Crystal record: C14H14N4S6 (P-1)

This crystal was derived from C14H14N4O6 (P-1) by replacing O by S.

We optimised the atoms and lattice with plane-wave r2SCAN+D3(BJ) in our DFT code, keeping the symmetry. For comparison we relaxed it with the hybrid HSE06+D3(BJ) (our DFT code).

Computing times, on virtual CPUs of a shared AMD EPYC server
Method | k-points | One run
r2SCAN+D3(BJ) (our DFT code) | 9×5×3 | 2.1 min on 2 CPUs
r2SCAN+D3(BJ) (VASP) | 9×5×3 | not given
r2SCAN (our DFT code) | 9×5×3 | 73 s on 2 CPUs
HSE06+D3(BJ) (our DFT code) | 9×5×3 | 88 s on 12 CPUs
One run is the wall time to compute the 38-atom cell from scratch, at fixed geometry with those k-points, plus any analysis of its bands, orbitals and charges, which differs between methods.

An atom moved by 1.1 Å as the cell relaxed, so its bonds may not be those that it was built with. The cell's proportions changed by 38% as it relaxed. The formation energy's elemental references include diamond-cubic C and the S8 molecule. HSE06+D3(BJ) (our DFT code): In tests on layered crystals, this functional made a layer's own lattice about 1% too small, and put the layers about 3% too close.

data_C14H14N4S6
_symmetry_space_group_name_H-M 'P-1'
_symmetry_Int_Tables_number 2
_cell_length_a 4.357
_cell_length_b 8.905
_cell_length_c 11.641
_cell_angle_alpha 103.2
_cell_angle_beta 93.57
_cell_angle_gamma 99.46
loop_
_atom_site_label
_atom_site_fract_x
_atom_site_fract_y
_atom_site_fract_z
H1 0.1259 0.2876 0.6574
H2 0.2272 0.5146 0.5857
H3 0.0502 0.7582 0.6899
H4 0.3531 0.5057 0.07
H5 0.1524 0.737 0.1854
H6 0.4305 0.0173 0.1273
H7 0.3606 0.1339 0.2622
C1 0.4351 0.0709 0.5324
C2 0.0959 0.5194 0.6617
C3 0.007 0.3483 0.2796
C4 0.1724 0.3554 0.1809
C5 0.2276 0.4963 0.1458
C6 0.121 0.625 0.2082
C7 0.2844 0.2156 0.1126
N1 0.0368 0.3867 0.6984
N2 0.3481 0.1127 0.1716
S1 0.4589 0.2306 0.4759
S2 0.2709 0.0638 0.6587
S3 0.317 0.1945 0.9674

Method | Band gap (eV) | Formation energy (eV/atom) | Volume per atom (Å³)
r2SCAN+D3(BJ) | 0.43 | −0.040 | 11.35
HSE06+D3(BJ) | 1.25 | −0.017 | 11.50

In r2SCAN+D3(BJ) the gap is direct; the valence edge is mainly S p; the conduction edge is mainly C p and N p.